Relaxed structures: Mo2CrS2Se4

In Mo2CrS2Se4, every Cr atom was replaced by Mn, Rh or Sn. Each began in the structure of Mo2CrS2Se4, and the atoms and the lattice relaxed within its symmetry.

Mo2CrS2Se4 (P3m1), not the ground state, relaxed in optB88-vdW (VASP) (doubtful):
{"group": "P3m1", "cell": {"a": 3.249, "c": 19.722}, "sites": [["Cr", "1a", 0, 0, 0.9997], ["Mo", "1a", 0, 0, 0.3448], ["Mo", "1b", "1/3", "2/3", 0.6822], ["S", "1b", "1/3", "2/3", 0.072], ["S", "1b", "1/3", "2/3", 0.9275], ["Se", "1a", 0, 0, 0.5957], ["Se", "1a", 0, 0, 0.7687], ["Se", "1b", "1/3", "2/3", 0.2583], ["Se", "1b", "1/3", "2/3", 0.4313]]}

Mo2CrS2Se4 (P3m1), not the ground state, relaxed in LDA (CP2K) (doubtful):
{"group": "P3m1", "cell": {"a": 3.174, "c": 19.3}, "sites": [["Cr", "1a", 0, 0, 0.9972], ["Mo", "1a", 0, 0, 0.3466], ["Mo", "1b", "1/3", "2/3", 0.6829], ["S", "1b", "1/3", "2/3", 0.0698], ["S", "1b", "1/3", "2/3", 0.9246], ["Se", "1a", 0, 0, 0.5951], ["Se", "1a", 0, 0, 0.7707], ["Se", "1b", "1/3", "2/3", 0.2589], ["Se", "1b", "1/3", "2/3", 0.4344]]}

Mo2RhS2Se4 (P3m1), unstable to distortion according to a learned potential, relaxed in optB88-vdW (VASP):
{"group": "P3m1", "cell": {"a": 3.334, "c": 19.475}, "sites": [["Mo", "1a", 0, 0, 0.3447], ["Mo", "1b", "1/3", "2/3", 0.6821], ["Rh", "1a", 0, 0, 0.0039], ["S", "1b", "1/3", "2/3", 0.072], ["S", "1b", "1/3", "2/3", 0.9238], ["Se", "1a", 0, 0, 0.596], ["Se", "1a", 0, 0, 0.7681], ["Se", "1b", "1/3", "2/3", 0.2587], ["Se", "1b", "1/3", "2/3", 0.4308]]}

Mo2SnS2Se4 (P3m1), unstable to distortion according to a learned potential, relaxed in optB88-vdW (VASP):
{"group": "P3m1", "cell": {"a": 3.433, "c": 19.64}, "sites": [["Mo", "1a", 0, 0, 0.3497], ["Mo", "1b", "1/3", "2/3", 0.6786], ["S", "1b", "1/3", "2/3", 0.0826], ["S", "1b", "1/3", "2/3", 0.9144], ["Se", "1a", 0, 0, 0.595], ["Se", "1a", 0, 0, 0.7623], ["Se", "1b", "1/3", "2/3", 0.266], ["Se", "1b", "1/3", "2/3", 0.4333], ["Sn", "1a", 0, 0, 0.9986]]}

Mo2SnS2Se4 (P3m1), unstable to distortion according to a learned potential, relaxed in LDA (CP2K):
{"group": "P3m1", "cell": {"a": 3.364, "c": 19.045}, "sites": [["Mo", "1a", 0, 0, 0.3508], ["Mo", "1b", "1/3", "2/3", 0.6805], ["S", "1b", "1/3", "2/3", 0.0807], ["S", "1b", "1/3", "2/3", 0.9099], ["Se", "1a", 0, 0, 0.5953], ["Se", "1a", 0, 0, 0.7659], ["Se", "1b", "1/3", "2/3", 0.2656], ["Se", "1b", "1/3", "2/3", 0.436], ["Sn", "1a", 0, 0, 0.9955]]}
